Magnetic moments of Er4EuFe2B7 (Cmmm)

The starting structure is that of Er5Re2C7 (Cmmm), with the Er on one of its sites replaced by Eu, C replaced by B, and Re replaced by Fe.

Method
VASP relaxed the atoms and the lattice in PBE+U, with PBE PAW potentials (B, Fe_pv, Eu, Er_3), a 520 eV cutoff, Gaussian smearing of 0.1 eV, U = 6 eV on Eu f and 4×4×7 k-points along the computed cell's own vectors. The spins are collinear and spin–orbit coupling is left out, so no moment has an orbital part. An atom's moment is the part within a sphere round it, so the atoms' moments needn't add up to the cell's. In a test, a search of spin orders like the one below ended with antiparallel spins for three in four known antiferromagnets, and with parallel ones for seven in eight ferromagnets.

Computing times, on virtual CPUs of a shared Intel Xeon server
Method | k-points | Work | Runs | Total CPU time
PBE+U (VASP) | 4×4×7 | 1 cell of 14 atoms, relaxed | 6 | 25 h
A total includes any relaxation, mostly from another method's geometry, and further runs for band edges, spin states, other properties or references, whose cells and meshes can differ.

The atoms moved far, or the cell changed much in shape, as it relaxed. So its bonds may not be those of the starting structure. The 4f electrons of Er are frozen in the core, as in Er³⁺, so no computed moment includes theirs. By Hund's rules the free ion has 9 μB, from spin and orbit together, and a crystal's field can lower that. The PBE+U formation energy is against the pure elements, each relaxed by the same method, and has no fitted corrections. In a test on known compounds, such values lay typically 0.05 eV per atom from measured enthalpies, and over 0.18 in one case of ten. It doesn't show whether the crystal is stable against other compounds.

Results
Property | Method and value
Net spin moment of the 14-atom cell, without the 4f electrons of Er | PBE+U gives 6.92 μB
Formation energy | PBE+U gives −0.011 eV/atom
Volume | PBE+U gives 15.46 Å³ per atom

In PBE+U the state given has parallel spins, and no gap or one of under 0.1 eV. Its spins started with sizes of 3 μB on Fe and 7 μB on Eu. The crystal was first relaxed from a start with the spin of Eu opposed to those of the 3d metals, and two other patterns of signs were then tried at that geometry. The first state is the one given. The nearest other had antiparallel spins that cancel, and lay 31 meV per atom of Eu above it. An order that wasn't tried may lie lower. The relaxation kept the symmetry of the atoms and their starting spins. Any distortions of under 0.02 Å were then averaged out.

Structure
The crystal is orthorhombic, Cmmm (No. 65), with a = 8.069 Å, b = 14.251 Å, c = 3.764 Å. These and the sites are of the conventional cell, and the computed one has 14 atoms.

Element | Site | Position | Spin moment in PBE+U, without the 4f electrons of Er (μB)
B | 4j | 0, 0.2844, 1/2 | 0.00
B | 2a | 0, 0, 0 | 0.00
B | 4g | 0.1933, 0, 0 | −0.06
B | 4e | 1/4, 1/4, 0 | 0.00
Fe | 4i | 0, 0.2684, 0 | −0.04
Eu | 2b | 0, 1/2, 0 | 6.69
Er | 8q | 0.2060, 0.1270, 1/2 | 0.00